Relaxed structures: ZrSe3

In ZrSe3, one Se atom in 24 (site 2 of 3) was replaced by Li or Sn. All runs used one cell of 32 atoms, in which the atoms and the lattice relaxed.

Li substituting for Se (site 2 of 3) in ZrSe3 (P21/m), 1 in 24, relaxed in r2SCAN+D3(BJ):
32
Lattice="-5.3078 7.5207 -0.0061 -5.3078 -7.5207 -0.0061 4.1063 0 9.4753" pbc="T T T"
Se -5.769 -2.814 1.596
Se -3.274 -2.812 1.563
Se -8.582 0.932 1.557
Se -5.789 0.934 1.604
Se -3.271 0.929 1.563
Se -0.461 0.934 1.602
Se -5.789 4.707 1.604
Se -3.271 4.711 1.563
Zr -4.512 -4.7 3.133
Zr -4.528 -0.95 3.156
Zr -4.54 2.82 3.152
Zr -4.528 6.591 3.156
Se -1.874 -4.7 4.173
Se -7.186 -1.005 4.158
Se -1.878 -0.875 4.165
Se -1.874 2.82 4.215
Se -4.517 -2.833 5.179
Se -4.538 0.962 5.19
Se 0.791 0.953 5.185
Se -4.538 4.679 5.19
Zr -1.875 -2.763 6.099
Zr -7.183 0.882 6.093
Zr -1.879 0.94 6.192
Zr -1.879 4.7 6.192
Se -0.644 2.82 7.74
Se -3.032 -0.983 7.83
Se -0.691 -0.972 7.779
Se -5.999 -0.908 7.773
Se 2.276 -0.897 7.836
Se -1.826 -4.7 7.864
Se -2.99 2.82 7.89
Li 1.499 2.82 9.415

Li substituting for Se (site 2 of 3) in ZrSe3 (P21/m), 1 in 24, relaxed in rVV10:
32
Lattice="-5.403 7.6087 -0.062 -5.403 -7.6087 -0.062 4.2795 0 9.6057" pbc="T T T"
Se -5.794 -2.847 1.535
Se -3.248 -2.843 1.524
Se -8.651 0.941 1.462
Se -5.816 0.944 1.55
Se -3.242 0.939 1.526
Se -5.816 4.762 1.55
Se -3.242 4.767 1.526
Se -0.391 0.944 1.597
Zr -4.528 -4.755 3.103
Zr -4.544 -0.963 3.129
Zr -4.558 2.853 3.128
Zr -4.544 6.669 3.129
Se -7.261 -1.014 4.12
Se -1.854 -4.755 4.195
Se -1.858 -0.888 4.182
Se -1.854 2.853 4.232
Se -4.551 -2.867 5.188
Se -4.578 0.973 5.201
Se -4.578 4.734 5.201
Se 0.852 0.964 5.25
Zr -7.275 0.89 6.093
Zr -1.872 -2.792 6.155
Zr -1.882 0.949 6.242
Zr -1.882 4.758 6.242
Se -6.07 -0.924 7.789
Se -0.628 2.853 7.8
Se -1.817 -4.755 7.944
Se -3.075 -0.993 7.896
Se -0.667 -0.978 7.851
Se 2.328 -0.909 7.958
Se -3.033 2.853 7.956
Li 1.504 2.853 9.45

Sn substituting for Se (site 2 of 3) in ZrSe3 (P21/m), 1 in 24, relaxed in r2SCAN+D3(BJ):
32
Lattice="-5.3182 7.4994 0.1736 -5.3182 -7.4994 0.1736 3.8134 0 9.4311" pbc="T T T"
Se -3.57 0.932 1.747
Se -0.787 0.953 1.657
Se -3.57 4.692 1.747
Se -6.105 -2.827 1.831
Se -3.526 -2.804 1.756
Se -8.844 0.929 1.93
Se -6.103 0.911 1.851
Se -6.103 4.713 1.851
Zr 0.58 -0.951 3.194
Zr -4.784 2.812 3.339
Zr -4.724 -4.687 3.351
Zr -4.739 -0.924 3.368
Se -2.075 -4.687 4.311
Se -2.044 -0.835 4.272
Se -7.363 -1.04 4.446
Se -2.067 2.812 4.367
Se 0.633 0.98 5.234
Se -4.685 -2.854 5.407
Se -4.697 0.938 5.368
Se -4.697 4.687 5.368
Zr -2.004 -2.672 6.174
Zr -7.322 0.797 6.347
Zr -2.048 0.949 6.372
Zr -2.048 4.675 6.372
Se -1.165 -4.687 7.82
Se -0.724 -0.932 7.843
Se 2.084 -0.821 7.778
Se -3.234 -1.054 7.952
Se -6.042 -0.942 8.016
Se -3.247 2.812 8.014
Se -0.87 2.812 7.962
Sn -3.281 -4.687 9.412

Sn substituting for Se (site 2 of 3) in ZrSe3 (P21/m), 1 in 24, relaxed in rVV10:
32
Lattice="-5.4215 7.5841 0.1881 -5.4215 -7.5841 0.1881 3.8648 0 9.5209" pbc="T T T"
Se -0.819 0.958 1.675
Se -3.613 -2.832 1.766
Se -3.654 0.942 1.759
Se -3.654 4.746 1.759
Se -6.24 -2.854 1.863
Se -6.236 0.921 1.875
Se -6.236 4.767 1.875
Se -9.034 0.936 1.954
Zr 0.582 -0.963 3.224
Zr -4.827 -4.74 3.386
Zr -4.84 -0.933 3.412
Zr -4.891 2.844 3.38
Se -2.091 -0.843 4.321
Se -2.13 -4.74 4.359
Se -2.12 2.844 4.418
Se -7.513 -1.053 4.509
Se 0.637 0.996 5.298
Se -4.798 0.947 5.443
Se -4.798 4.741 5.443
Se -4.784 -2.892 5.486
Zr -2.055 -2.695 6.251
Zr -7.476 0.799 6.44
Zr -2.105 0.961 6.459
Zr -2.105 4.727 6.459
Se -1.153 -4.74 7.893
Se -0.743 -0.937 7.944
Se 2.109 -0.818 7.878
Se -0.89 2.844 8.048
Se -3.312 -1.078 8.066
Se -6.165 -0.959 8.132
Se -3.33 2.844 8.133
Sn -3.368 -4.74 9.447
